Relaxed structures: CaRu2BSi2

In CaRu2BSi2, a fraction x of the Si atoms was replaced by Sn. Every composition used one cell of 12 atoms with 4 of these sites, and the atoms and the lattice relaxed.

CaRu2BSi2 (P4/mmm), relaxed in LDA (our DFT code):
{"group": "P4/mmm", "cell": {"a": 4.064, "c": 5.231}, "sites": [["B", "1b", 0, 0, 0.5], ["Ca", "1a", 0, 0, 0], ["Ru", "2e", 0, 0.5, 0.5], ["Si", "2h", 0.5, 0.5, 0.2259]]}

CaRu2BSi2 (P4/mmm), relaxed in HSE06 (our DFT code):
{"group": "P4/mmm", "cell": {"a": 4.094, "c": 5.302}, "sites": [["B", "1b", 0, 0, 0.5], ["Ca", "1a", 0, 0, 0], ["Ru", "2e", 0, 0.5, 0.5], ["Si", "2h", 0.5, 0.5, 0.2293]]}

Ca2Ru4B2SnSi3 (I4mm), relaxed in PBEsol (VASP):
{"group": "I4mm", "cell": {"a": 5.817, "c": 11.011}, "sites": [["B", "4b", 0, 0.5, 0.2364], ["Ca", "4b", 0, 0.5, 0.4902], ["Ru", "8c", 0.2481, 0.2481, 0.7615], ["Si", "2a", 0, 0, 0.3936], ["Si", "2a", 0, 0, 0.6231], ["Si", "2a", 0, 0, 0.877], ["Sn", "2a", 0, 0, 0.1073]]}

Ca2Ru4B2SnSi3 (I4mm), relaxed in LDA (our DFT code):
{"group": "I4mm", "cell": {"a": 5.773, "c": 10.909}, "sites": [["B", "4b", 0, 0.5, 0.2359], ["Ca", "4b", 0, 0.5, 0.4902], ["Ru", "8c", 0.2483, 0.2483, 0.7616], ["Si", "2a", 0, 0, 0.3942], ["Si", "2a", 0, 0, 0.6229], ["Si", "2a", 0, 0, 0.8772], ["Sn", "2a", 0, 0, 0.107]]}

Ca2Ru4B2SnSi3 (I4mm), relaxed in HSE06 (our DFT code):
{"group": "I4mm", "cell": {"a": 5.819, "c": 11.093}, "sites": [["B", "4b", 0, 0.5, 0.2378], ["Ca", "4b", 0, 0.5, 0.4892], ["Ru", "8c", 0.2482, 0.2482, 0.7614], ["Si", "2a", 0, 0, 0.391], ["Si", "2a", 0, 0, 0.6261], ["Si", "2a", 0, 0, 0.8755], ["Sn", "2a", 0, 0, 0.108]]}

CaRu2BSnSi (P4mm), relaxed in r2SCAN (our DFT code):
{"group": "P4mm", "cell": {"a": 4.14, "c": 5.823}, "sites": [["B", "1b", 0.5, 0.5, 0.4763], ["Ca", "1b", 0.5, 0.5, 0.9642], ["Ru", "2c", 0, 0.5, 0.5381], ["Si", "1a", 0, 0, 0.7574], ["Sn", "1a", 0, 0, 0.226]]}

CaRu2BSnSi (P4mm), relaxed in PBEsol (VASP):
{"group": "P4mm", "cell": {"a": 4.118, "c": 5.783}, "sites": [["B", "1a", 0, 0, 0.4729], ["Ca", "1a", 0, 0, 0.9642], ["Ru", "2c", 0, 0.5, 0.5387], ["Si", "1b", 0.5, 0.5, 0.7601], ["Sn", "1b", 0.5, 0.5, 0.2254]]}

CaRu2BSnSi (P4mm), relaxed in LDA (our DFT code):
{"group": "P4mm", "cell": {"a": 4.087, "c": 5.723}, "sites": [["B", "1b", 0.5, 0.5, 0.4726], ["Ca", "1b", 0.5, 0.5, 0.9647], ["Ru", "2c", 0, 0.5, 0.5386], ["Si", "1a", 0, 0, 0.7609], ["Sn", "1a", 0, 0, 0.2247]]}

CaRu2BSnSi (P4mm), relaxed in HSE06 (our DFT code):
{"group": "P4mm", "cell": {"a": 4.122, "c": 5.823}, "sites": [["B", "1b", 0.5, 0.5, 0.4771], ["Ca", "1b", 0.5, 0.5, 0.9612], ["Ru", "2c", 0, 0.5, 0.5386], ["Si", "1a", 0, 0, 0.7563], ["Sn", "1a", 0, 0, 0.2282]]}

Ca2Ru4B2Sn3Si (I4mm), relaxed in PBEsol (VASP):
{"group": "I4mm", "cell": {"a": 5.896, "c": 11.933}, "sites": [["B", "4b", 0, 0.5, 0.2392], ["Ca", "4b", 0, 0.5, 0.4843], ["Ru", "8c", 0.2468, 0.2468, 0.7629], ["Si", "2a", 0, 0, 0.8742], ["Sn", "2a", 0, 0, 0.1119], ["Sn", "2a", 0, 0, 0.3935], ["Sn", "2a", 0, 0, 0.6217]]}

Ca2Ru4B2Sn3Si (I4mm), relaxed in LDA (our DFT code):
{"group": "I4mm", "cell": {"a": 5.85, "c": 11.812}, "sites": [["B", "4b", 0, 0.5, 0.2387], ["Ca", "4b", 0, 0.5, 0.4841], ["Ru", "8c", 0.247, 0.247, 0.7631], ["Si", "2a", 0, 0, 0.8748], ["Sn", "2a", 0, 0, 0.1114], ["Sn", "2a", 0, 0, 0.3942], ["Sn", "2a", 0, 0, 0.6217]]}

Ca2Ru4B2Sn3Si (I4mm), relaxed in HSE06 (our DFT code):
{"group": "I4mm", "cell": {"a": 5.907, "c": 12.006}, "sites": [["B", "4b", 0, 0.5, 0.2415], ["Ca", "4b", 0, 0.5, 0.4834], ["Ru", "8c", 0.2471, 0.2471, 0.7627], ["Si", "2a", 0, 0, 0.871], ["Sn", "2a", 0, 0, 0.1132], ["Sn", "2a", 0, 0, 0.3926], ["Sn", "2a", 0, 0, 0.6227]]}

CaRu2BSn2 (P4/mmm), relaxed in r2SCAN (our DFT code):
{"group": "P4/mmm", "cell": {"a": 4.24, "c": 6.14}, "sites": [["B", "1b", 0, 0, 0.5], ["Ca", "1a", 0, 0, 0], ["Ru", "2e", 0, 0.5, 0.5], ["Sn", "2h", 0.5, 0.5, 0.2319]]}

CaRu2BSn2 (P4/mmm), relaxed in PBEsol (VASP):
{"group": "P4/mmm", "cell": {"a": 4.215, "c": 6.102}, "sites": [["B", "1b", 0, 0, 0.5], ["Ca", "1a", 0, 0, 0], ["Ru", "2e", 0, 0.5, 0.5], ["Sn", "2h", 0.5, 0.5, 0.2305]]}

CaRu2BSn2 (P4/mmm), relaxed in LDA (our DFT code):
{"group": "P4/mmm", "cell": {"a": 4.181, "c": 6.04}, "sites": [["B", "1b", 0, 0, 0.5], ["Ca", "1a", 0, 0, 0], ["Ru", "2e", 0, 0.5, 0.5], ["Sn", "2h", 0.5, 0.5, 0.2297]]}

CaRu2BSn2 (P4/mmm), relaxed in HSE06 (our DFT code):
{"group": "P4/mmm", "cell": {"a": 4.223, "c": 6.131}, "sites": [["B", "1b", 0, 0, 0.5], ["Ca", "1a", 0, 0, 0], ["Ru", "2e", 0, 0.5, 0.5], ["Sn", "2h", 0.5, 0.5, 0.2333]]}
